Crystal record: MgSc3B8 (P6/mmm)

MgSc3B8 was modelled from MgB2 (P6/mmm) by replacing 75% of the Mg by Sc in an ordered pattern.

PBEsol: plane-wave DFT (VASP), gave the structure
PET-OMAD-S: machine-learned potential, relaxed for itself

Computing times, on virtual CPUs of a shared Intel Xeon server
Method | k-points | One run
PBEsol (VASP) | 9×6×6 | 86 s on 1 CPU
PET-OMAD-S | n/a | under 1 s on 1 CPU
One run is the wall time to compute the 12-atom cell from scratch, at fixed geometry with those k-points, plus any analysis of its bands, orbitals and charges, which differs between methods.

The thermal expansion is from quasi-harmonic theory to first order, for the perfect crystal. Against 85 measured crystals, PBEsol's mean coefficient was typically 8% off in insulators and 12% in metals, mostly too low, and one time in ten a quarter off or more. The phonons were computed in supercells, with k-meshes of their own and a smearing of 0.3 eV. The learned potential's expansion is only a rough guide: typically 10% off PBEsol's, and at times a third or more. A metal's electrons add a small part, which the learned potential leaves out. The heat capacity is that of harmonic phonons and any free electrons at the static lattice, with the work of expansion. Against 97 measured crystals, PBEsol's heat capacity was typically 1.5% off, and one time in ten 5% or more.

The crystal is hexagonal (P6/mmm). Its primitive cell in JSON:
{"lattice_angstrom": [[0.0, 0.0, -3.4947], [3.1099, -5.3864, 0.0], [-3.1099, -5.3864, 0.0]], "species": ["B", "B", "B", "B", "B", "B", "B", "B", "Sc", "Sc", "Sc", "Mg"], "fractional": [[0.5, 0.1667, 0.6667], [0.5, 0.1669, 0.1665], [0.5, 0.6665, 0.667], [0.5, 0.6665, 0.1665], [0.5, 0.833, 0.8335], [0.5, 0.8333, 0.3333], [0.5, 0.3335, 0.8335], [0.5, 0.3335, 0.333], [0.0, 0.0, 0.0], [0.0, 0.0, 0.5], [0.0, 0.5, 0.5], [0.0, 0.5, 0.0]]}

Method | Formation energy (eV/atom) | Volume per atom (Å³) | Mean linear thermal expansion coefficient at 300 K (10⁻⁶/K) | Heat capacity at constant pressure at 300 K (J/(K·mol of atoms))
PBEsol | −0.695 | 9.76 | 6.08 | 16.3
PET-OMAD-S | −0.697 | 9.73 | 6.90 | 16.4

It has no band gap in PBEsol, and the states at the Fermi level are mainly Sc d and B p.

At 0 K, PBEsol finds no imaginary vibration at the zone centre. Its PBEsol energy of mixing from MgB2 and ScB2 in the P6/mmm structure is +6 meV/atom.